Relaxed structures: C4H12Ag2N4O8Pt

Hydrostatic pressure was applied to C4H12Ag2N4O8Pt. The atoms and the lattice relaxed at each pressure.

C4H12Ag2N4O8Pt (P21/c), relaxed in HSE06+D3 (VASP):
{"group": "P2_1/c", "cell": {"a": 3.692, "b": 9.007, "c": 20.058, "beta": 99.23}, "sites": [["Ag", "4e", 0.0048, 0.2476, 0.1637], ["C", "4e", 0.4702, 0.607, 0.6295], ["C", "4e", 0.4761, 0.2445, 0.9137], ["H", "4e", 0.1499, 0.183, 0.5413], ["H", "4e", 0.1601, 0.1089, 0.2845], ["H", "4e", 0.1999, 0.5832, 0.944], ["H", "4e", 0.2135, 0.0332, 0.5894], ["H", "4e", 0.216, 0.538, 0.2598], ["H", "4e", 0.2251, 0.7004, 0.2215], ["N", "4e", 0.0484, 0.123, 0.5771], ["N", "4e", 0.0738, 0.6335, 0.2475], ["O", "4e", 0.4416, 0.2157, 0.9754], ["O", "4e", 0.442, 0.6207, 0.6893], ["O", "4e", 0.4624, 0.0177, 0.0981], ["O", "4e", 0.464, 0.1306, 0.3892], ["Pt", "2b", 0.5, 0, 0]]}

C4H12Ag2N4O8Pt (P21/c), relaxed in rVV10 (our DFT code):
{"group": "P2_1/c", "cell": {"a": 3.505, "b": 9.039, "c": 20.43, "beta": 99.04}, "sites": [["Ag", "4e", 0.0049, 0.2432, 0.1639], ["C", "4e", 0.4695, 0.6067, 0.6298], ["C", "4e", 0.4778, 0.2455, 0.9124], ["H", "4e", 0.1441, 0.1873, 0.5411], ["H", "4e", 0.1783, 0.106, 0.2851], ["H", "4e", 0.2102, 0.0357, 0.5888], ["H", "4e", 0.2206, 0.5343, 0.2589], ["H", "4e", 0.2275, 0.5881, 0.9436], ["H", "4e", 0.2291, 0.699, 0.2211], ["N", "4e", 0.0379, 0.1272, 0.5769], ["N", "4e", 0.0693, 0.6306, 0.2468], ["O", "4e", 0.4362, 0.6189, 0.6892], ["O", "4e", 0.4417, 0.2187, 0.9741], ["O", "4e", 0.4657, 0.129, 0.3878], ["O", "4e", 0.4679, 0.0195, 0.0987], ["Pt", "2b", 0.5, 0, 0]]}

C4H12Ag2N4O8Pt (P21/c), relaxed in r2SCAN+D3(BJ) (our DFT code):
{"group": "P2_1/c", "cell": {"a": 3.456, "b": 8.932, "c": 20.247, "beta": 98.5}, "sites": [["Ag", "4e", 0.3347, 0.2426, 0.1647], ["C", "4e", 0.1969, 0.1033, 0.8724], ["C", "4e", 0.3456, 0.2433, 0.913], ["H", "4e", 0.0209, 0.5381, 0.9103], ["H", "4e", 0.0472, 0.6923, 0.9564], ["H", "4e", 0.2178, 0.7, 0.2202], ["H", "4e", 0.2849, 0.5365, 0.2595], ["H", "4e", 0.3514, 0.0921, 0.5552], ["H", "4e", 0.3902, 0.1028, 0.285], ["N", "4e", 0.1286, 0.1304, 0.5779], ["N", "4e", 0.42, 0.6312, 0.2467], ["O", "4e", 0.0321, 0.1149, 0.8147], ["O", "4e", 0.2648, 0.5222, 0.4035], ["O", "4e", 0.3017, 0.1313, 0.3885], ["O", "4e", 0.4772, 0.7161, 0.5274], ["Pt", "2b", 0.5, 0, 0]]}

C4H12Ag2N4O8Pt (P21/c), at 0.5 GPa, relaxed in HSE06+D3 (VASP):
{"group": "P2_1/c", "cell": {"a": 3.601, "b": 8.977, "c": 20.039, "beta": 99.53}, "sites": [["Ag", "4e", 0.0039, 0.2498, 0.663], ["C", "4e", 0.4654, 0.6045, 0.6297], ["C", "4e", 0.4783, 0.2432, 0.9128], ["H", "4e", 0.1456, 0.1815, 0.5401], ["H", "4e", 0.1709, 0.1097, 0.2838], ["H", "4e", 0.2093, 0.0305, 0.5881], ["H", "4e", 0.2139, 0.5821, 0.9455], ["H", "4e", 0.2181, 0.5403, 0.2603], ["H", "4e", 0.221, 0.7031, 0.2215], ["N", "4e", 0.0418, 0.1212, 0.5757], ["N", "4e", 0.0699, 0.6356, 0.248], ["O", "4e", 0.432, 0.6172, 0.6894], ["O", "4e", 0.4361, 0.2156, 0.9742], ["O", "4e", 0.4614, 0.0201, 0.098], ["O", "4e", 0.4705, 0.1319, 0.3879], ["Pt", "2b", 0.5, 0, 0]]}

C4H12Ag2N4O8Pt (P21/c), at 0.5 GPa, relaxed in rVV10 (our DFT code):
{"group": "P2_1/c", "cell": {"a": 3.441, "b": 8.994, "c": 20.442, "beta": 99.27}, "sites": [["Ag", "4e", 0.0053, 0.2484, 0.1626], ["C", "4e", 0.468, 0.6029, 0.6303], ["C", "4e", 0.4777, 0.2436, 0.911], ["H", "4e", 0.1448, 0.1849, 0.5394], ["H", "4e", 0.1853, 0.1106, 0.284], ["H", "4e", 0.2133, 0.0321, 0.5872], ["H", "4e", 0.2242, 0.5402, 0.2599], ["H", "4e", 0.2267, 0.7059, 0.2221], ["H", "4e", 0.233, 0.5843, 0.9458], ["N", "4e", 0.037, 0.1238, 0.575], ["N", "4e", 0.0671, 0.6364, 0.2478], ["O", "4e", 0.4307, 0.6135, 0.6894], ["O", "4e", 0.4386, 0.2189, 0.9727], ["O", "4e", 0.4669, 0.131, 0.3857], ["O", "4e", 0.4692, 0.0229, 0.0985], ["Pt", "2b", 0.5, 0, 0]]}

C4H12Ag2N4O8Pt (P21/c), at 0.5 GPa, relaxed in r2SCAN+D3(BJ) (our DFT code):
{"group": "P2_1/c", "cell": {"a": 3.399, "b": 8.874, "c": 20.188, "beta": 97.81}, "sites": [["Ag", "4e", 0.3361, 0.2459, 0.1641], ["C", "4e", 0.1915, 0.1005, 0.8724], ["C", "4e", 0.3418, 0.2423, 0.912], ["H", "4e", 0.0159, 0.5353, 0.9119], ["H", "4e", 0.0416, 0.6917, 0.9576], ["H", "4e", 0.2231, 0.7032, 0.22], ["H", "4e", 0.2844, 0.5392, 0.2599], ["H", "4e", 0.3632, 0.0913, 0.5534], ["H", "4e", 0.3796, 0.1041, 0.2844], ["N", "4e", 0.1354, 0.1287, 0.5764], ["N", "4e", 0.4245, 0.634, 0.2469], ["O", "4e", 0.0205, 0.1109, 0.815], ["O", "4e", 0.2648, 0.5252, 0.4037], ["O", "4e", 0.2918, 0.1321, 0.3872], ["O", "4e", 0.4719, 0.7164, 0.5289], ["Pt", "2b", 0.5, 0, 0]]}

C4H12Ag2N4O8Pt (P21/c), at 1 GPa, relaxed in HSE06+D3 (VASP):
{"group": "P2_1/c", "cell": {"a": 3.535, "b": 8.977, "c": 19.917, "beta": 99.67}, "sites": [["Ag", "4e", 0.0042, 0.2487, 0.1627], ["C", "4e", 0.4605, 0.6056, 0.6301], ["C", "4e", 0.4773, 0.2436, 0.9127], ["H", "4e", 0.1435, 0.1805, 0.5392], ["H", "4e", 0.1771, 0.1059, 0.2839], ["H", "4e", 0.2082, 0.0301, 0.5881], ["H", "4e", 0.2182, 0.5364, 0.2609], ["H", "4e", 0.2219, 0.6988, 0.2215], ["H", "4e", 0.2226, 0.5817, 0.9458], ["N", "4e", 0.0383, 0.1209, 0.5754], ["N", "4e", 0.068, 0.6318, 0.2482], ["O", "4e", 0.4236, 0.6192, 0.6899], ["O", "4e", 0.4288, 0.2153, 0.9741], ["O", "4e", 0.456, 0.0192, 0.0984], ["O", "4e", 0.4703, 0.1313, 0.3879], ["Pt", "2b", 0.5, 0, 0]]}

C4H12Ag2N4O8Pt (P21/c), at 1 GPa, relaxed in rVV10 (our DFT code):
{"group": "P2_1/c", "cell": {"a": 3.401, "b": 8.962, "c": 20.314, "beta": 99.26}, "sites": [["Ag", "4e", 0.3277, 0.2454, 0.1636], ["C", "4e", 0.197, 0.1047, 0.8701], ["C", "4e", 0.3418, 0.245, 0.9113], ["H", "4e", 0.0192, 0.5328, 0.9128], ["H", "4e", 0.0494, 0.6872, 0.9602], ["H", "4e", 0.22, 0.6995, 0.2203], ["H", "4e", 0.2933, 0.5344, 0.2595], ["H", "4e", 0.3647, 0.0887, 0.554], ["H", "4e", 0.3753, 0.1028, 0.2847], ["N", "4e", 0.1312, 0.1261, 0.5753], ["N", "4e", 0.4296, 0.6303, 0.2469], ["O", "4e", 0.0346, 0.1161, 0.8112], ["O", "4e", 0.2637, 0.522, 0.4015], ["O", "4e", 0.2954, 0.1287, 0.3866], ["O", "4e", 0.4797, 0.7189, 0.5277], ["Pt", "2b", 0.5, 0, 0]]}

C4H12Ag2N4O8Pt (P21/c), at 1 GPa, relaxed in r2SCAN+D3(BJ) (our DFT code):
{"group": "P2_1/c", "cell": {"a": 3.36, "b": 8.883, "c": 19.985, "beta": 97.52}, "sites": [["Ag", "4e", 0.3396, 0.2416, 0.1651], ["C", "4e", 0.187, 0.1045, 0.8723], ["C", "4e", 0.3452, 0.2444, 0.9126], ["H", "4e", 0.0094, 0.5371, 0.9107], ["H", "4e", 0.037, 0.6927, 0.9572], ["H", "4e", 0.2205, 0.6943, 0.2185], ["H", "4e", 0.2796, 0.5316, 0.2599], ["H", "4e", 0.3733, 0.0932, 0.5541], ["H", "4e", 0.3782, 0.0942, 0.2852], ["N", "4e", 0.1423, 0.1306, 0.5773], ["N", "4e", 0.4223, 0.6256, 0.2461], ["O", "4e", 0.0117, 0.1171, 0.8147], ["O", "4e", 0.2592, 0.5221, 0.403], ["O", "4e", 0.2958, 0.1293, 0.3886], ["O", "4e", 0.4616, 0.7162, 0.5284], ["Pt", "2b", 0.5, 0, 0]]}

C4H12Ag2N4O8Pt (P21/c), at 1.5 GPa, relaxed in HSE06+D3 (VASP):
{"group": "P2_1/c", "cell": {"a": 3.464, "b": 8.961, "c": 19.897, "beta": 99.96}, "sites": [["Ag", "4e", 0.0018, 0.2486, 0.6624], ["C", "4e", 0.458, 0.6037, 0.6303], ["C", "4e", 0.48, 0.2425, 0.912], ["H", "4e", 0.1399, 0.1793, 0.5385], ["H", "4e", 0.1864, 0.1067, 0.2833], ["H", "4e", 0.2, 0.0274, 0.5871], ["H", "4e", 0.2183, 0.7009, 0.2212], ["H", "4e", 0.2203, 0.5385, 0.2612], ["H", "4e", 0.2374, 0.5821, 0.9474], ["N", "4e", 0.0302, 0.1194, 0.5743], ["N", "4e", 0.065, 0.6337, 0.2484], ["O", "4e", 0.4176, 0.6165, 0.69], ["O", "4e", 0.4248, 0.2151, 0.9732], ["O", "4e", 0.4577, 0.021, 0.0985], ["O", "4e", 0.4785, 0.1325, 0.3872], ["Pt", "2b", 0.5, 0, 0]]}

C4H12Ag2N4O8Pt (P21/c), at 1.5 GPa, relaxed in rVV10 (our DFT code):
{"group": "P2_1/c", "cell": {"a": 3.365, "b": 8.924, "c": 20.234, "beta": 98.76}, "sites": [["Ag", "4e", 0.3299, 0.2468, 0.1635], ["C", "4e", 0.1928, 0.104, 0.8701], ["C", "4e", 0.3406, 0.245, 0.9109], ["H", "4e", 0.0163, 0.5319, 0.9133], ["H", "4e", 0.0454, 0.6873, 0.9607], ["H", "4e", 0.2224, 0.6997, 0.2199], ["H", "4e", 0.2914, 0.5344, 0.2597], ["H", "4e", 0.3694, 0.1015, 0.2844], ["H", "4e", 0.3721, 0.0883, 0.5531], ["N", "4e", 0.1358, 0.1257, 0.5746], ["N", "4e", 0.4313, 0.6302, 0.247], ["O", "4e", 0.026, 0.1151, 0.8113], ["O", "4e", 0.2614, 0.5231, 0.4016], ["O", "4e", 0.2913, 0.1284, 0.386], ["O", "4e", 0.4745, 0.7192, 0.5285], ["Pt", "2b", 0.5, 0, 0]]}

C4H12Ag2N4O8Pt (P21/c), at 1.5 GPa, relaxed in r2SCAN+D3(BJ) (our DFT code):
{"group": "P2_1/c", "cell": {"a": 3.324, "b": 8.847, "c": 19.913, "beta": 97.14}, "sites": [["Ag", "4e", 0.3415, 0.2426, 0.1652], ["C", "4e", 0.1841, 0.1041, 0.8722], ["C", "4e", 0.3445, 0.2445, 0.9123], ["H", "4e", 0.0062, 0.5362, 0.9112], ["H", "4e", 0.0332, 0.693, 0.9576], ["H", "4e", 0.2216, 0.694, 0.218], ["H", "4e", 0.277, 0.5313, 0.2601], ["H", "4e", 0.3737, 0.0925, 0.285], ["H", "4e", 0.381, 0.0932, 0.5533], ["N", "4e", 0.1469, 0.1303, 0.5768], ["N", "4e", 0.4231, 0.6251, 0.2461], ["O", "4e", 0.0051, 0.1166, 0.8147], ["O", "4e", 0.2582, 0.5229, 0.4029], ["O", "4e", 0.2927, 0.1288, 0.3881], ["O", "4e", 0.4569, 0.7165, 0.529], ["Pt", "2b", 0.5, 0, 0]]}

C4H12Ag2N4O8Pt (P21/c), at 2 GPa, relaxed in HSE06+D3 (VASP):
{"group": "P2_1/c", "cell": {"a": 3.424, "b": 8.965, "c": 19.731, "beta": 99.8}, "sites": [["Ag", "4e", 0.3247, 0.2478, 0.163], ["C", "4e", 0.1925, 0.1064, 0.8696], ["C", "4e", 0.3449, 0.2439, 0.9125], ["H", "4e", 0.0196, 0.5289, 0.9122], ["H", "4e", 0.058, 0.6801, 0.9614], ["H", "4e", 0.225, 0.6943, 0.2199], ["H", "4e", 0.3014, 0.5325, 0.2608], ["H", "4e", 0.353, 0.0838, 0.553], ["H", "4e", 0.3747, 0.0995, 0.284], ["N", "4e", 0.1252, 0.1211, 0.5748], ["N", "4e", 0.4334, 0.6273, 0.2477], ["O", "4e", 0.0285, 0.1209, 0.8097], ["O", "4e", 0.256, 0.519, 0.4009], ["O", "4e", 0.2958, 0.1305, 0.3882], ["O", "4e", 0.4708, 0.715, 0.5264], ["Pt", "2b", 0.5, 0, 0]]}

C4H12Ag2N4O8Pt (P21/c), at 2 GPa, relaxed in rVV10 (our DFT code):
{"group": "P2_1/c", "cell": {"a": 3.33, "b": 8.894, "c": 20.147, "beta": 98.25}, "sites": [["Ag", "4e", 0.3324, 0.248, 0.1634], ["C", "4e", 0.1902, 0.1035, 0.87], ["C", "4e", 0.3403, 0.2449, 0.9105], ["H", "4e", 0.0122, 0.5308, 0.9139], ["H", "4e", 0.0411, 0.6874, 0.9612], ["H", "4e", 0.2239, 0.7, 0.2197], ["H", "4e", 0.2888, 0.5346, 0.2601], ["H", "4e", 0.365, 0.1005, 0.2842], ["H", "4e", 0.38, 0.0883, 0.552], ["N", "4e", 0.141, 0.1252, 0.574], ["N", "4e", 0.4321, 0.6303, 0.2471], ["O", "4e", 0.0201, 0.1145, 0.8113], ["O", "4e", 0.2606, 0.5239, 0.4015], ["O", "4e", 0.2882, 0.1281, 0.3857], ["O", "4e", 0.4687, 0.7193, 0.5292], ["Pt", "2b", 0.5, 0, 0]]}

C4H12Ag2N4O8Pt (P21/c), at 2 GPa, relaxed in r2SCAN+D3(BJ) (our DFT code):
{"group": "P2_1/c", "cell": {"a": 3.293, "b": 8.823, "c": 19.821, "beta": 96.86}, "sites": [["Ag", "4e", 0.343, 0.243, 0.1652], ["C", "4e", 0.181, 0.1042, 0.872], ["C", "4e", 0.3443, 0.2448, 0.912], ["H", "4e", 0.0026, 0.5355, 0.9117], ["H", "4e", 0.0299, 0.6929, 0.9581], ["H", "4e", 0.223, 0.6926, 0.2174], ["H", "4e", 0.2753, 0.5301, 0.2603], ["H", "4e", 0.3693, 0.09, 0.2849], ["H", "4e", 0.3882, 0.0932, 0.5527], ["N", "4e", 0.1514, 0.13, 0.5763], ["N", "4e", 0.4241, 0.6237, 0.246], ["O", "4e", 0.0013, 0.617, 0.6854], ["O", "4e", 0.2564, 0.5232, 0.4027], ["O", "4e", 0.2904, 0.1281, 0.388], ["O", "4e", 0.452, 0.7166, 0.5294], ["Pt", "2b", 0.5, 0, 0]]}
